Relaxed structures: CdZn3Te4

In CdZn3Te4, one Cd atom in 4 was replaced by Al, Ga or Hg. All runs used one cell of 32 atoms, in which the atoms and the lattice relaxed.

Al substituting for Cd in CdZn3Te4 (P1), 1 in 4, relaxed in r2SCAN:
32
Lattice="7.3446 -6.5742 0.0109 6.0202 2.1912 7.4986 -1.3234 -8.7648 7.4871" pbc="T T T"
Zn 5.316 -4.41 0.924
Te 0.623 -2.102 1.374
Al 8.696 -6.576 2.823
Cd 1.378 -4.414 2.86
Te 4.158 -4.379 3.318
Zn 4.718 -6.581 4.699
Zn 4.664 -2.184 4.741
Te 7.382 -6.573 5.145
Te 7.306 -10.996 5.298
Te 7.272 -2.132 5.266
Zn 8.04 -4.339 6.516
Zn 8.053 -8.785 6.553
Zn 0.709 -6.63 6.559
Te 3.324 -10.983 7.024
Te 3.329 -6.573 6.991
Te 10.647 -4.379 7.023
Te 3.316 -2.169 7.04
Zn 3.964 -8.768 8.357
Zn 11.322 -6.543 8.429
Zn 3.997 -4.384 8.377
Te 6.583 -8.764 8.749
Te 6.62 -4.376 8.733
Te 6.654 -13.243 8.864
Cd 7.404 -10.925 10.344
Cd 7.391 -6.571 10.309
Te 10.18 -10.953 10.793
Te 2.678 -8.76 10.757
Te 10.166 -6.587 10.822
Zn 10.735 -8.78 12.234
Zn 3.35 -6.56 12.211
Te 5.959 -6.595 12.733
Zn 6.73 -8.734 14.078

Al substituting for Cd in CdZn3Te4 (P1), 1 in 4, relaxed in PBEsol:
32
Lattice="7.2831 -6.5198 0.0101 5.9692 2.1732 7.4356 -1.3124 -8.6915 7.424" pbc="T T T"
Zn 5.27 -4.373 0.915
Te 0.612 -2.097 1.353
Al 8.622 -6.522 2.799
Cd 1.365 -4.375 2.835
Te 4.119 -4.341 3.289
Zn 4.674 -6.526 4.658
Zn 4.625 -2.165 4.7
Te 7.31 -6.518 5.115
Te 7.212 -2.116 5.219
Te 7.245 -10.902 5.25
Zn 7.987 -8.71 6.497
Zn 0.706 -6.572 6.502
Zn 7.974 -4.304 6.461
Te 3.304 -6.518 6.933
Te 3.299 -10.891 6.965
Te 10.559 -4.343 6.963
Te 3.29 -2.151 6.981
Zn 3.932 -8.695 8.29
Zn 3.963 -4.347 8.308
Zn 11.225 -6.489 8.358
Te 6.531 -8.692 8.679
Te 6.564 -4.339 8.664
Te 6.594 -13.12 8.779
Cd 7.327 -6.516 10.223
Cd 7.342 -10.837 10.257
Te 10.092 -10.861 10.702
Te 2.668 -8.687 10.669
Te 10.076 -6.532 10.73
Zn 10.643 -8.705 12.13
Zn 3.323 -6.506 12.107
Te 5.911 -6.54 12.624
Zn 6.676 -8.664 13.959

Ga substituting for Cd in CdZn3Te4 (P1), 1 in 4, relaxed in r2SCAN:
32
Lattice="7.3284 -6.568 0.0023 6.0038 2.1953 7.5141 -1.3283 -8.7554 7.5019" pbc="T T T"
Zn 5.288 -4.392 0.905
Te 0.588 -2.13 1.318
Ga 8.696 -6.575 2.84
Cd 1.353 -4.374 2.847
Te 4.139 -4.369 3.314
Zn 4.68 -6.565 4.725
Zn 4.69 -2.178 4.74
Te 7.298 -6.563 5.212
Te 7.283 -10.971 5.286
Te 7.287 -2.156 5.277
Zn 8.004 -4.364 6.548
Zn 8.011 -8.761 6.551
Zn 0.676 -6.597 6.589
Te 3.298 -10.949 7.03
Te 3.3 -6.565 7.022
Te 10.621 -4.374 7.021
Te 3.3 -2.174 7.028
Zn 3.983 -8.754 8.392
Zn 11.29 -6.551 8.416
Zn 3.975 -4.373 8.397
Te 6.59 -13.202 8.832
Te 6.599 -8.764 8.77
Te 6.596 -4.359 8.77
Cd 7.366 -10.952 10.347
Cd 7.36 -6.561 10.326
Te 10.149 -10.94 10.814
Te 2.794 -8.746 10.8
Te 10.141 -6.563 10.825
Zn 10.692 -8.755 12.249
Zn 3.366 -6.557 12.236
Te 5.964 -6.563 12.765
Zn 6.683 -8.728 14.098

Ga substituting for Cd in CdZn3Te4 (P1), 1 in 4, relaxed in PBEsol:
32
Lattice="7.2708 -6.5151 0.0022 5.9556 2.1767 7.4458 -1.3171 -8.6839 7.4341" pbc="T T T"
Zn 5.247 -4.36 0.9
Te 0.586 -2.118 1.313
Ga 8.617 -6.52 2.808
Cd 1.348 -4.346 2.828
Te 4.108 -4.334 3.286
Zn 4.644 -6.515 4.677
Zn 4.645 -2.16 4.699
Te 7.225 -10.887 5.24
Te 7.247 -6.511 5.159
Te 7.224 -2.132 5.225
Zn 7.955 -8.693 6.491
Zn 0.68 -6.549 6.527
Zn 7.946 -4.323 6.48
Te 3.278 -10.863 6.969
Te 3.281 -6.513 6.956
Te 10.54 -4.339 6.958
Te 3.278 -2.155 6.971
Zn 3.945 -8.684 8.318
Zn 11.2 -6.495 8.345
Zn 3.946 -4.339 8.322
Te 6.542 -8.691 8.689
Te 6.547 -4.323 8.687
Te 6.542 -13.088 8.754
Cd 7.303 -6.507 10.231
Cd 7.313 -10.855 10.255
Te 10.069 -10.852 10.714
Te 2.744 -8.676 10.699
Te 10.057 -6.513 10.73
Zn 10.607 -8.687 12.139
Zn 3.334 -6.504 12.125
Te 5.912 -6.515 12.645
Zn 6.637 -8.656 13.972

Hg substituting for Cd in CdZn3Te4 (P1), 1 in 4, relaxed in r2SCAN:
32
Lattice="7.3009 -6.586 0.0077 5.9811 2.195 7.5296 -1.3184 -8.78 7.5211" pbc="T T T"
Zn 5.274 -4.392 0.901
Te 0.588 -2.202 1.278
Cd 1.356 -4.39 2.839
Hg 8.658 -6.587 2.854
Te 4.133 -4.391 3.321
Zn 4.673 -6.586 4.746
Zn 4.671 -2.197 4.747
Te 7.27 -10.976 5.283
Te 7.266 -6.586 5.294
Te 7.269 -2.195 5.284
Zn 7.972 -8.783 6.59
Zn 0.67 -6.586 6.581
Zn 7.972 -4.388 6.59
Te 3.285 -10.975 7.043
Te 3.284 -6.585 7.043
Te 3.285 -2.195 7.043
Te 10.586 -4.391 7.051
Zn 3.953 -8.78 8.421
Zn 11.256 -6.585 8.43
Zn 3.954 -4.39 8.422
Te 6.569 -13.164 8.807
Te 6.569 -8.78 8.812
Te 6.569 -4.391 8.812
Cd 7.338 -10.977 10.369
Cd 7.338 -6.586 10.367
Te 2.82 -8.78 10.844
Te 10.114 -10.975 10.851
Te 10.115 -6.585 10.851
Zn 10.655 -8.78 12.276
Zn 3.353 -6.584 12.269
Te 5.951 -6.585 12.805
Zn 6.653 -8.779 14.11

Hg substituting for Cd in CdZn3Te4 (P1), 1 in 4, relaxed in PBEsol:
32
Lattice="7.2385 -6.5322 0.0065 5.9287 2.177 7.4628 -1.3077 -8.7078 7.4549" pbc="T T T"
Zn 5.228 -4.356 0.893
Te 0.585 -2.186 1.268
Hg 8.581 -6.533 2.825
Cd 1.344 -4.356 2.815
Te 4.095 -4.355 3.291
Zn 4.629 -6.532 4.704
Zn 4.628 -2.179 4.704
Te 7.206 -10.885 5.234
Te 7.203 -6.531 5.245
Te 7.206 -2.177 5.235
Zn 7.906 -8.711 6.529
Zn 0.667 -6.531 6.52
Zn 7.906 -4.353 6.53
Te 3.259 -10.885 6.981
Te 3.258 -6.531 6.982
Te 10.497 -4.355 6.989
Te 3.259 -2.178 6.981
Zn 3.918 -8.708 8.348
Zn 3.918 -4.354 8.349
Zn 11.158 -6.532 8.355
Te 6.514 -13.054 8.73
Te 6.514 -8.707 8.736
Te 6.513 -4.356 8.735
Cd 7.274 -10.885 10.277
Cd 7.274 -6.532 10.276
Te 2.792 -8.708 10.748
Te 10.024 -10.885 10.754
Te 10.025 -6.531 10.754
Zn 10.558 -8.708 12.166
Zn 3.32 -6.53 12.16
Te 5.898 -6.531 12.69
Zn 6.597 -8.707 13.983
